Trigonal CdHg5S6 from first principles

CdHg5S6 was modelled from CdS (P63mc) by replacing 83.3% of the Cd by Hg in an ordered pattern.

PBEsol: plane-wave DFT (Quantum ESPRESSO), gave the structure
PET-OMat-S: machine-learned potential, relaxed for itself

Computing times, on virtual CPUs of a shared server
Method | k-points | One run
PBEsol (Quantum ESPRESSO) | 4×4×4 | 2.3 min on 4 CPUs
PET-OMat-S | n/a | under 1 s on 1 CPU
One run is the wall time to compute the 12-atom cell from scratch, at fixed geometry with those k-points, plus any analysis of its bands, orbitals and charges, which differs between methods.

The formation energy's elemental references include the S8 molecule.

Method | Formation energy (eV/atom) | Volume per atom (Å³) | Bulk modulus (GPa)
PBEsol | −0.251 | 25.37 | n/a
PET-OMat-S | −0.210 | 26.87 | 51

It has no band gap in PBEsol.

At 0 K, PET-OMat-S finds no imaginary vibration in a supercell of 24 atoms.

The crystal is trigonal (P31m). Its primitive cell in extended XYZ format, in Å:
12
Lattice="0 0 -6.7798 6.2359 -3.6003 0 -6.2359 -3.6003 0" pbc="T T T"
S 2.068 -5.994 -0.832
S 0 -2.413 -0.832
S -2.068 -5.994 -0.832
S 2.079 -1.2 -4.224
S 0 -4.8 -4.242
S -2.079 -1.2 -4.224
Hg 2.076 -5.999 -3.386
Hg 0 -2.403 -3.386
Hg -2.076 -5.999 -3.386
Hg 2.079 -1.2 -0.001
Hg -2.079 -1.2 -0.001
Cd 0 -4.8 -6.777

Cd has 4 S at 2.53 to 2.54 Å; Hg has 4 S at 2.54 to 2.56 Å.